Relaxed structures: TiAs

Hydrostatic pressure was applied to TiAs. The atoms and the lattice relaxed at each pressure.

TiAs (P63/mmc), relaxed in r2SCAN (our DFT code):
{"group": "P6_3/mmc", "cell": {"a": 3.641, "c": 12.035}, "sites": [["As", "2a", 0, 0, 0], ["As", "2c", "1/3", "2/3", 0.25], ["Ti", "4f", "1/3", "2/3", 0.6175]]}

TiAs (P63/mmc), relaxed in LDA (VASP):
{"group": "P6_3/mmc", "cell": {"a": 3.572, "c": 11.874}, "sites": [["As", "2a", 0, 0, 0], ["As", "2c", "1/3", "2/3", 0.25], ["Ti", "4f", "1/3", "2/3", 0.6171]]}

TiAs (P63/mmc), relaxed in r2SCAN-L (VASP):
{"group": "P6_3/mmc", "cell": {"a": 3.65, "c": 12.051}, "sites": [["As", "2a", 0, 0, 0], ["As", "2c", "1/3", "2/3", 0.25], ["Ti", "4f", "1/3", "2/3", 0.6178]]}

TiAs (P63/mmc), relaxed in LAK (VASP):
{"group": "P6_3/mmc", "cell": {"a": 3.676, "c": 12.132}, "sites": [["As", "2a", 0, 0, 0], ["As", "2c", "1/3", "2/3", 0.25], ["Ti", "4f", "1/3", "2/3", 0.6178]]}

TiAs (P63/mmc), relaxed in HSE06 (our DFT code):
{"group": "P6_3/mmc", "cell": {"a": 3.613, "c": 11.976}, "sites": [["As", "2a", 0, 0, 0], ["As", "2c", "1/3", "2/3", 0.25], ["Ti", "4f", "1/3", "2/3", 0.6167]]}

TiAs (P63/mmc), relaxed in HSE03 (our DFT code):
{"group": "P6_3/mmc", "cell": {"a": 3.617, "c": 11.99}, "sites": [["As", "2a", 0, 0, 0], ["As", "2c", "1/3", "2/3", 0.25], ["Ti", "4f", "1/3", "2/3", 0.6168]]}

TiAs (P63/mmc), at 2.5 GPa, relaxed in r2SCAN (our DFT code):
{"group": "P6_3/mmc", "cell": {"a": 3.616, "c": 11.973}, "sites": [["As", "2a", 0, 0, 0], ["As", "2c", "1/3", "2/3", 0.25], ["Ti", "4f", "1/3", "2/3", 0.6175]]}

TiAs (P63/mmc), at 2.5 GPa, relaxed in PBEsol (our DFT code):
{"group": "P6_3/mmc", "cell": {"a": 3.574, "c": 11.904}, "sites": [["As", "2a", 0, 0, 0], ["As", "2c", "1/3", "2/3", 0.25], ["Ti", "4f", "1/3", "2/3", 0.6172]]}

TiAs (P63/mmc), at 2.5 GPa, relaxed in LDA (VASP):
{"group": "P6_3/mmc", "cell": {"a": 3.549, "c": 11.821}, "sites": [["As", "2a", 0, 0, 0], ["As", "2c", "1/3", "2/3", 0.25], ["Ti", "4f", "1/3", "2/3", 0.6171]]}

TiAs (P63/mmc), at 2.5 GPa, relaxed in r2SCAN-L (VASP):
{"group": "P6_3/mmc", "cell": {"a": 3.624, "c": 11.988}, "sites": [["As", "2a", 0, 0, 0], ["As", "2c", "1/3", "2/3", 0.25], ["Ti", "4f", "1/3", "2/3", 0.6178]]}

TiAs (P63/mmc), at 2.5 GPa, relaxed in LAK (VASP):
{"group": "P6_3/mmc", "cell": {"a": 3.65, "c": 12.069}, "sites": [["As", "2a", 0, 0, 0], ["As", "2c", "1/3", "2/3", 0.25], ["Ti", "4f", "1/3", "2/3", 0.6178]]}

TiAs (P63/mmc), at 2.5 GPa, relaxed in HSE06 (our DFT code):
{"group": "P6_3/mmc", "cell": {"a": 3.589, "c": 11.919}, "sites": [["As", "2a", 0, 0, 0], ["As", "2c", "1/3", "2/3", 0.25], ["Ti", "4f", "1/3", "2/3", 0.6168]]}

TiAs (P63/mmc), at 2.5 GPa, relaxed in HSE03 (our DFT code):
{"group": "P6_3/mmc", "cell": {"a": 3.593, "c": 11.932}, "sites": [["As", "2a", 0, 0, 0], ["As", "2c", "1/3", "2/3", 0.25], ["Ti", "4f", "1/3", "2/3", 0.6169]]}

TiAs (P63/mmc), at 5 GPa, relaxed in r2SCAN (our DFT code):
{"group": "P6_3/mmc", "cell": {"a": 3.593, "c": 11.916}, "sites": [["As", "2a", 0, 0, 0], ["As", "2c", "1/3", "2/3", 0.25], ["Ti", "4f", "1/3", "2/3", 0.6175]]}

TiAs (P63/mmc), at 5 GPa, relaxed in PBEsol (our DFT code):
{"group": "P6_3/mmc", "cell": {"a": 3.551, "c": 11.851}, "sites": [["As", "2a", 0, 0, 0], ["As", "2c", "1/3", "2/3", 0.25], ["Ti", "4f", "1/3", "2/3", 0.6172]]}

TiAs (P63/mmc), at 5 GPa, relaxed in LDA (VASP):
{"group": "P6_3/mmc", "cell": {"a": 3.528, "c": 11.771}, "sites": [["As", "2a", 0, 0, 0], ["As", "2c", "1/3", "2/3", 0.25], ["Ti", "4f", "1/3", "2/3", 0.6171]]}

TiAs (P63/mmc), at 5 GPa, relaxed in r2SCAN-L (VASP):
{"group": "P6_3/mmc", "cell": {"a": 3.6, "c": 11.931}, "sites": [["As", "2a", 0, 0, 0], ["As", "2c", "1/3", "2/3", 0.25], ["Ti", "4f", "1/3", "2/3", 0.6178]]}

TiAs (P63/mmc), at 5 GPa, relaxed in LAK (VASP):
{"group": "P6_3/mmc", "cell": {"a": 3.627, "c": 12.001}, "sites": [["As", "2a", 0, 0, 0], ["As", "2c", "1/3", "2/3", 0.25], ["Ti", "4f", "1/3", "2/3", 0.6177]]}

TiAs (P63/mmc), at 5 GPa, relaxed in HSE06 (our DFT code):
{"group": "P6_3/mmc", "cell": {"a": 3.567, "c": 11.867}, "sites": [["As", "2a", 0, 0, 0], ["As", "2c", "1/3", "2/3", 0.25], ["Ti", "4f", "1/3", "2/3", 0.6168]]}

TiAs (P63/mmc), at 5 GPa, relaxed in HSE03 (our DFT code):
{"group": "P6_3/mmc", "cell": {"a": 3.57, "c": 11.88}, "sites": [["As", "2a", 0, 0, 0], ["As", "2c", "1/3", "2/3", 0.25], ["Ti", "4f", "1/3", "2/3", 0.6169]]}

TiAs (P63/mmc), at 7.5 GPa, relaxed in r2SCAN (our DFT code):
{"group": "P6_3/mmc", "cell": {"a": 3.571, "c": 11.864}, "sites": [["As", "2a", 0, 0, 0], ["As", "2c", "1/3", "2/3", 0.25], ["Ti", "4f", "1/3", "2/3", 0.6175]]}

TiAs (P63/mmc), at 7.5 GPa, relaxed in PBEsol (our DFT code):
{"group": "P6_3/mmc", "cell": {"a": 3.53, "c": 11.803}, "sites": [["As", "2a", 0, 0, 0], ["As", "2c", "1/3", "2/3", 0.25], ["Ti", "4f", "1/3", "2/3", 0.6172]]}

TiAs (P63/mmc), at 7.5 GPa, relaxed in LDA (VASP):
{"group": "P6_3/mmc", "cell": {"a": 3.508, "c": 11.725}, "sites": [["As", "2a", 0, 0, 0], ["As", "2c", "1/3", "2/3", 0.25], ["Ti", "4f", "1/3", "2/3", 0.6172]]}

TiAs (P63/mmc), at 7.5 GPa, relaxed in r2SCAN-L (VASP):
{"group": "P6_3/mmc", "cell": {"a": 3.578, "c": 11.879}, "sites": [["As", "2a", 0, 0, 0], ["As", "2c", "1/3", "2/3", 0.25], ["Ti", "4f", "1/3", "2/3", 0.6178]]}

TiAs (P63/mmc), at 7.5 GPa, relaxed in LAK (VASP):
{"group": "P6_3/mmc", "cell": {"a": 3.604, "c": 11.949}, "sites": [["As", "2a", 0, 0, 0], ["As", "2c", "1/3", "2/3", 0.25], ["Ti", "4f", "1/3", "2/3", 0.6177]]}

TiAs (P63/mmc), at 7.5 GPa, relaxed in HSE06 (our DFT code):
{"group": "P6_3/mmc", "cell": {"a": 3.546, "c": 11.819}, "sites": [["As", "2a", 0, 0, 0], ["As", "2c", "1/3", "2/3", 0.25], ["Ti", "4f", "1/3", "2/3", 0.6168]]}

TiAs (P63/mmc), at 7.5 GPa, relaxed in HSE03 (our DFT code):
{"group": "P6_3/mmc", "cell": {"a": 3.55, "c": 11.831}, "sites": [["As", "2a", 0, 0, 0], ["As", "2c", "1/3", "2/3", 0.25], ["Ti", "4f", "1/3", "2/3", 0.6169]]}
